Relaxed structures: ZnAl2Te4

In ZnAl2Te4, a fraction x of the Al atoms was replaced by Ga. Every composition used one cell of 7 atoms with 2 of these sites, and the atoms and the lattice relaxed.

ZnGa2Te4 (I-4), relaxed in LDA (GPAW):
{"group": "I-4", "cell": {"a": 5.847, "c": 11.646}, "sites": [["Ga", "2b", 0, 0, 0.5], ["Ga", "2d", 0, 0.5, 0.75], ["Te", "8g", 0.2278, 0.2714, 0.1351], ["Zn", "2a", 0, 0, 0]]}
